Trigonal BiIn3Se2Te4 from first principles

This crystal was built from BiSb3Se2Te4 (R3m; itself made from BiSb3Te6 by substitution) by replacing Sb by In.

Structure relaxed by rev-vdW-DF2 in the program VASP.

Computing times, on virtual CPUs of a shared server
Method | k-points | One run
rev-vdW-DF2 (VASP) | 9×9×9 | 3.2 min on 16 CPUs
r2SCAN+rVV10 (VASP) | 9×9×9 | 17 min on 12 CPUs
One run is the wall time to compute the 10-atom cell from scratch, at fixed geometry with those k-points, plus any analysis of its bands, orbitals and charges, which differs between methods.

The density of states is a broadened average over interpolated bands, and can be 20% or more from the value at the Fermi level itself.

Trigonal, R3m (No. 160, hexagonal axes), with a = 4.231 Å, c = 57.862 Å
Se 3a (0, 0, 0.6087), 3a (0, 0, 0.4979)
In 3a (0, 0, 0.6994), 3a (0, 0, 0.2979), 3a (0, 0, 0.8017)
Te 3a (0, 0, 0.1081), 3a (0, 0, 0.8963), 3a (0, 0, 0.3930), 3a (0, 0, 0.9986)
Bi 3a (0, 0, 0.1984)

Formation energy (eV/atom): rev-vdW-DF2 gives −0.301
Volume per atom (Å³): rev-vdW-DF2 gives 29.91
Density of states at E_F (states/eV per atom): rev-vdW-DF2 gives 0.25

It has no band gap in rev-vdW-DF2, and the states at the Fermi level are mainly Te p.